Relaxed structures: Sc3In2Al

In Sc3In2Al, one In atom in 8 was replaced by Ge or Cd. All runs used one cell of 24 atoms, in which the atoms and the lattice relaxed.

Sc3In2Al (P4/mmm), relaxed in r2SCAN:
{"group": "P4/mmm", "cell": {"a": 3.16, "c": 12.777}, "sites": [["Al", "1d", 0.5, 0.5, 0.5], ["In", "2h", 0.5, 0.5, 0.1711], ["Sc", "1a", 0, 0, 0], ["Sc", "2g", 0, 0, 0.346]]}

Sc3In2Al (P4/mmm), relaxed in PBEsol:
{"group": "P4/mmm", "cell": {"a": 3.134, "c": 12.626}, "sites": [["Al", "1d", 0.5, 0.5, 0.5], ["In", "2h", 0.5, 0.5, 0.1711], ["Sc", "1a", 0, 0, 0], ["Sc", "2g", 0, 0, 0.3453]]}

Sc3In2Al (P4/mmm), relaxed in HSE06:
{"group": "P4/mmm", "cell": {"a": 3.167, "c": 12.767}, "sites": [["Al", "1d", 0.5, 0.5, 0.5], ["In", "2h", 0.5, 0.5, 0.1709], ["Sc", "1a", 0, 0, 0], ["Sc", "2g", 0, 0, 0.3463]]}

Ge substituting for In in Sc3In2Al (P4/mmm), 1 in 8, relaxed in r2SCAN:
{"group": "I4mm", "cell": {"a": 6.306, "c": 25.277}, "sites": [["Al", "2a", 0, 0, 0.4992], ["Al", "2a", 0, 0, 0.9984], ["Al", "4b", 0, 0.5, 0.4988], ["Ge", "2a", 0, 0, 0.3348], ["In", "2a", 0, 0, 0.1654], ["In", "2a", 0, 0, 0.6659], ["In", "2a", 0, 0, 0.8359], ["In", "4b", 0, 0.5, 0.1654], ["In", "4b", 0, 0.5, 0.3357], ["Sc", "8c", 0.2462, 0.2462, 0.4204], ["Sc", "8c", 0.2466, 0.2466, 0.2531], ["Sc", "8c", 0.2498, 0.2498, 0.0766]]}

Ge substituting for In in Sc3In2Al (P4/mmm), 1 in 8, relaxed in PBEsol:
{"group": "I4mm", "cell": {"a": 6.256, "c": 24.966}, "sites": [["Al", "2a", 0, 0, 0.4994], ["Al", "2a", 0, 0, 0.9983], ["Al", "4b", 0, 0.5, 0.4989], ["Ge", "2a", 0, 0, 0.3349], ["In", "2a", 0, 0, 0.1653], ["In", "2a", 0, 0, 0.666], ["In", "2a", 0, 0, 0.8358], ["In", "4b", 0, 0.5, 0.1655], ["In", "4b", 0, 0.5, 0.3357], ["Sc", "8c", 0.2459, 0.2459, 0.42], ["Sc", "8c", 0.2464, 0.2464, 0.253], ["Sc", "8c", 0.2498, 0.2498, 0.077]]}

Ge substituting for In in Sc3In2Al (P4/mmm), 1 in 8, relaxed in HSE06:
{"group": "I4mm", "cell": {"a": 6.312, "c": 25.32}, "sites": [["Al", "2a", 0, 0, 0.499], ["Al", "2a", 0, 0, 0.9984], ["Al", "4b", 0, 0.5, 0.4988], ["Ge", "2a", 0, 0, 0.3345], ["In", "2a", 0, 0, 0.1655], ["In", "2a", 0, 0, 0.6659], ["In", "2a", 0, 0, 0.8359], ["In", "4b", 0, 0.5, 0.1654], ["In", "4b", 0, 0.5, 0.3357], ["Sc", "8c", 0.2464, 0.2464, 0.4207], ["Sc", "8c", 0.2467, 0.2467, 0.2532], ["Sc", "8c", 0.2499, 0.2499, 0.0763]]}

Cd substituting for In in Sc3In2Al (P4/mmm), 1 in 8, relaxed in r2SCAN:
{"group": "I4mm", "cell": {"a": 6.344, "c": 25.314}, "sites": [["Al", "2a", 0, 0, 0.4995], ["Al", "2a", 0, 0, 0.9997], ["Al", "4b", 0, 0.5, 0.4997], ["Cd", "2a", 0, 0, 0.3358], ["In", "2a", 0, 0, 0.1647], ["In", "2a", 0, 0, 0.6647], ["In", "2a", 0, 0, 0.8356], ["In", "4b", 0, 0.5, 0.1646], ["In", "4b", 0, 0.5, 0.3356], ["Sc", "8c", 0.2498, 0.2498, 0.577], ["Sc", "8c", 0.2498, 0.2498, 0.2507], ["Sc", "8c", 0.2499, 0.2499, 0.9223]]}

Cd substituting for In in Sc3In2Al (P4/mmm), 1 in 8, relaxed in PBEsol:
{"group": "I4mm", "cell": {"a": 6.321, "c": 24.778}, "sites": [["Al", "2a", 0, 0, 0.4994], ["Al", "2a", 0, 0, 0.9998], ["Al", "4b", 0, 0.5, 0.4997], ["Cd", "2a", 0, 0, 0.3358], ["In", "2a", 0, 0, 0.165], ["In", "2a", 0, 0, 0.6647], ["In", "2a", 0, 0, 0.8355], ["In", "4b", 0, 0.5, 0.1647], ["In", "4b", 0, 0.5, 0.3355], ["Sc", "8c", 0.2498, 0.2498, 0.9218], ["Sc", "8c", 0.2498, 0.2498, 0.5776], ["Sc", "8c", 0.2499, 0.2499, 0.7506]]}

Cd substituting for In in Sc3In2Al (P4/mmm), 1 in 8, relaxed in HSE06:
{"group": "I4mm", "cell": {"a": 6.35, "c": 25.378}, "sites": [["Al", "2a", 0, 0, 0.4997], ["Al", "2a", 0, 0, 0.9998], ["Al", "4b", 0, 0.5, 0.4998], ["Cd", "2a", 0, 0, 0.3357], ["In", "2a", 0, 0, 0.1645], ["In", "2a", 0, 0, 0.6647], ["In", "2a", 0, 0, 0.8356], ["In", "4b", 0, 0.5, 0.1646], ["In", "4b", 0, 0.5, 0.3356], ["Sc", "8c", 0.2497, 0.2497, 0.5768], ["Sc", "8c", 0.2498, 0.2498, 0.2507], ["Sc", "8c", 0.2499, 0.2499, 0.9226]]}
